Relaxed structures: Sc3Zn2In

Films of Sc3Zn2In were cut with (110) or (101) faces. Each has the bulk's composition, and bare surfaces. Indices refer to the conventional cell of the ordered crystal (P4/mmm). The in-plane lattice was held at the bulk's, and all atoms relaxed.

Sc3Zn2In (P4/mmm), relaxed in PBEsol:
{"group": "P4/mmm", "cell": {"a": 3.301, "c": 10.555}, "sites": [["In", "1d", 0.5, 0.5, 0.5], ["Sc", "1a", 0, 0, 0], ["Sc", "2g", 0, 0, 0.3113], ["Zn", "2h", 0.5, 0.5, 0.1512]]}

Sc3Zn2In (P4/mmm), relaxed in r2SCAN+SOC:
{"group": "P4/mmm", "cell": {"a": 3.333, "c": 10.644}, "sites": [["In", "1d", 0.5, 0.5, 0.5], ["Sc", "1a", 0, 0, 0], ["Sc", "2g", 0, 0, 0.3111], ["Zn", "2h", 0.5, 0.5, 0.1506]]}

The (110) surface of Sc3Zn2In (P4/mmm), 11.7 Å film, relaxed in r2SCAN:
30
Lattice="10.6511 0 0 0 4.7134 0 0 0 22.3496" pbc="T T F"
In 5.326 0 6.402
Sc 0 2.357 6.417
Zn 1.702 0 6.544
Zn 8.949 0 6.544
Sc 3.38 2.357 6.467
Sc 7.271 2.357 6.467
Sc 0 0 8.803
Zn 1.599 2.357 8.773
In 5.326 2.357 8.821
Zn 9.052 2.357 8.773
Sc 3.319 0 8.854
Sc 7.332 0 8.854
Zn 1.573 0 11.175
In 5.326 0 11.175
Zn 9.078 0 11.175
Sc 0 2.357 11.175
Sc 3.288 2.357 11.175
Sc 7.364 2.357 11.175
Sc 0 0 13.546
Sc 3.319 0 13.495
Sc 7.332 0 13.495
In 5.326 2.357 13.529
Zn 1.599 2.357 13.576
Zn 9.052 2.357 13.576
Zn 1.702 0 15.806
Zn 8.949 0 15.806
In 5.326 0 15.948
Sc 0 2.357 15.932
Sc 3.38 2.357 15.882
Sc 7.271 2.357 15.882

The (110) surface of Sc3Zn2In (P4/mmm), 11.7 Å film, relaxed in PBEsol:
30
Lattice="10.5548 0 0 0 4.6686 0 0 0 22.3496" pbc="T T F"
In 5.277 0 6.459
Sc 0 2.334 6.473
Sc 3.343 2.334 6.52
Sc 7.212 2.334 6.52
Zn 1.689 0 6.592
Zn 8.866 0 6.592
Sc 0 0 8.827
Zn 1.588 2.334 8.802
In 5.277 2.334 8.846
Zn 8.967 2.334 8.802
Sc 3.292 0 8.877
Sc 7.263 0 8.877
Zn 1.569 0 11.175
In 5.277 0 11.175
Zn 8.986 0 11.175
Sc 0 2.334 11.175
Sc 3.263 2.334 11.175
Sc 7.292 2.334 11.175
Sc 0 0 13.523
Sc 3.292 0 13.473
Sc 7.263 0 13.473
Zn 1.588 2.334 13.547
In 5.277 2.334 13.504
Zn 8.967 2.334 13.547
Zn 1.689 0 15.757
Zn 8.866 0 15.757
Sc 3.343 2.334 15.83
Sc 7.212 2.334 15.83
In 5.277 0 15.891
Sc 0 2.334 15.877

The (110) surface of Sc3Zn2In (P4/mmm), 11.7 Å film, relaxed in r2SCAN+SOC:
30
Lattice="10.6442 0 0 0 4.7141 0 0 0 22.3496" pbc="T T F"
In 5.322 0 6.402
Sc 0 2.357 6.417
Zn 1.701 0 6.544
Zn 8.943 0 6.544
Sc 3.38 2.357 6.467
Sc 7.265 2.357 6.467
Sc 0 0 8.804
Zn 1.598 2.357 8.773
In 5.322 2.357 8.822
Zn 9.046 2.357 8.773
Sc 3.318 0 8.854
Sc 7.326 0 8.854
Zn 1.574 0 11.175
In 5.322 0 11.175
Zn 9.07 0 11.175
Sc 0 2.357 11.175
Sc 3.287 2.357 11.175
Sc 7.357 2.357 11.175
Sc 0 0 13.546
Sc 3.318 0 13.496
Sc 7.326 0 13.496
In 5.322 2.357 13.528
Zn 1.598 2.357 13.576
Zn 9.046 2.357 13.576
Zn 1.701 0 15.805
Zn 8.943 0 15.805
In 5.322 0 15.948
Sc 0 2.357 15.932
Sc 3.38 2.357 15.883
Sc 7.265 2.357 15.883

The (101) surface of Sc3Zn2In (P4/mmm), 9.5 Å film, relaxed in r2SCAN:
18
Lattice="11.1604 0 0 0 3.3329 0 0 0 21.5061" pbc="T T F"
Zn 1.342 1.666 6.559
Sc 6.888 0 6.744
In 4.433 1.666 7.301
Sc 10.276 0 7.578
Sc 2.205 0 8.558
Zn 8.181 1.666 8.606
Sc 5.98 0 9.711
Zn 0.07 1.666 9.665
Sc 9.158 0 10.753
In 3.577 1.666 10.753
Sc 1.175 0 11.795
Zn 7.084 1.666 11.841
Sc 4.95 0 12.948
Zn 10.134 1.666 12.901
Sc 8.039 0 13.928
In 2.722 1.666 14.205
Sc 0.267 0 14.762
Zn 5.813 1.666 14.948

The (101) surface of Sc3Zn2In (P4/mmm), 9.5 Å film, relaxed in PBEsol:
18
Lattice="11.059 0 0 0 3.3012 0 0 0 21.5061" pbc="T T F"
Zn 1.34 1.651 6.594
Sc 6.831 0 6.795
In 4.387 1.651 7.387
Sc 10.178 0 7.592
Sc 2.162 0 8.599
Zn 8.116 1.651 8.642
Sc 5.936 0 9.727
Zn 0.049 1.651 9.669
Sc 9.074 0 10.753
In 3.545 1.651 10.753
Sc 1.153 0 11.779
Zn 7.04 1.651 11.837
Sc 4.928 0 12.907
Zn 10.033 1.651 12.864
Sc 7.971 0 13.914
In 2.702 1.651 14.119
Sc 0.258 0 14.711
Zn 5.749 1.651 14.912

The (101) surface of Sc3Zn2In (P4/mmm), 9.5 Å film, relaxed in r2SCAN+SOC:
18
Lattice="11.1539 0 0 0 3.3334 0 0 0 21.5061" pbc="T T F"
Zn 1.343 1.667 6.559
Sc 6.884 0 6.744
In 4.431 1.667 7.3
Sc 10.272 0 7.578
Sc 2.207 0 8.558
Zn 8.177 1.667 8.606
Sc 5.975 0 9.71
Zn 0.072 1.667 9.665
Sc 9.152 0 10.753
In 3.575 1.667 10.753
Sc 1.175 0 11.796
Zn 7.078 1.667 11.841
Sc 4.944 0 12.948
Zn 10.128 1.667 12.901
Sc 8.033 0 13.928
In 2.719 1.667 14.206
Sc 0.266 0 14.762
Zn 5.807 1.667 14.947
